SnCr3O7 (P21/m)

The starting structure is that of PbTi3O7 (P21/m), with Ti replaced by Cr, and Pb replaced by Sn.

Method
VASP relaxed the atoms and the lattice in PBE+U, with PBE PAW potentials (O, Cr_pv, Sn_d), a 520 eV cutoff, Gaussian smearing of 0.05 eV, U = 3.7 eV on Cr d and 4×6×2 k-points along the computed cell's own vectors. r2SCAN was run once at that geometry, with no U, from the same starting spins. Its potential for Cr has the 3p shell in the core. The spins are collinear and spin–orbit coupling is left out, so no moment has an orbital part. An atom's moment is the part within a sphere round it, so the atoms' moments needn't add up to the cell's. In a test, such moments on V to Ni lay typically 0.2 to 0.4 μB from measured ordered moments. In a test, a search of spin orders like the one below ended with antiparallel spins for three in four known antiferromagnets, and with parallel ones for seven in eight ferromagnets.

Computing times, on virtual CPUs of a shared Intel Xeon server
Method | k-points | Work | Runs | Total CPU time
PBE+U (VASP) | 4×6×2 | 1 cell of 22 atoms, relaxed | 7 | 5.3 h
r2SCAN (VASP) | 4×6×2 | 1 cell of 22 atoms, fixed geometry | 1 | 76 min
A total includes any relaxation, mostly from another method's geometry, and further runs for band edges, spin states, other properties or references, whose cells and meshes can differ.

A machine-learned potential finds that the relaxed structure, once disturbed, distorts and gains about 19 meV per atom or more. In a metal, r2SCAN tends to overstate moments. The PBE+U formation energy is against the pure elements, each relaxed by the same method but with no U on Cr. It includes the fitted corrections of Wang et al. (2021) that the Materials Project uses: −0.687 eV for each O and −1.999 eV for each Cr. In a test on known compounds, such values lay typically 0.05 eV per atom from measured enthalpies, and over 0.18 in one case of ten. It doesn't show whether the crystal is stable against other compounds.

Results
Net spin moment of the 22-atom cell: PBE+U gives 14.86 μB, r2SCAN gives 14.67 μB
Formation energy: PBE+U gives −1.957 eV/atom
Volume: PBE+U gives 11.48 Å³ per atom

In PBE+U the state given has parallel spins, and no gap or one of under 0.1 eV. Its spins started with sizes of 4 μB on Cr. The crystal was first relaxed from a start with parallel spins, and two other patterns of signs were then tried at that geometry. The first state is the one given. The nearest other had antiparallel spins that cancel, and lay 79 meV per atom of Cr above it. An order that wasn't tried may lie lower. The relaxation kept the symmetry of the atoms and their starting spins. Any distortions of under 0.02 Å were then averaged out.

Structure
The crystal is monoclinic, P21/m (No. 11), with a = 6.466 Å, b = 3.718 Å, c = 10.576 Å, β = 96.6°. These and the sites are of the conventional cell, and the computed one has 22 atoms.

Element | Site | Position | Spin moment in PBE+U (μB) | Spin moment in r2SCAN (μB)
O | 2e | 0.4845, 3/4, 0.0782 | −0.12 | −0.07
O | 2e | 0.2258, 1/4, 0.6175 | −0.15 | −0.09
O | 2e | 0.6459, 1/4, 0.5182 | −0.09 | −0.04
O | 2e | 0.1438, 1/4, 0.0635 | 0.00 | 0.02
O | 2e | 0.0616, 1/4, 0.3339 | −0.17 | −0.15
O | 2e | 0.4661, 1/4, 0.2881 | −0.19 | −0.14
O | 2e | 0.7743, 1/4, 0.1575 | −0.03 | 0.00
Cr | 2e | 0.4627, 1/4, 0.1043 | 2.72 | 2.56
Cr | 2e | 0.3180, 1/4, 0.4360 | 2.75 | 2.58
Cr | 2e | 0.7550, 1/4, 0.3464 | 2.52 | 2.45
Sn | 2e | 0.0306, 1/4, 0.8609 | 0.04 | 0.04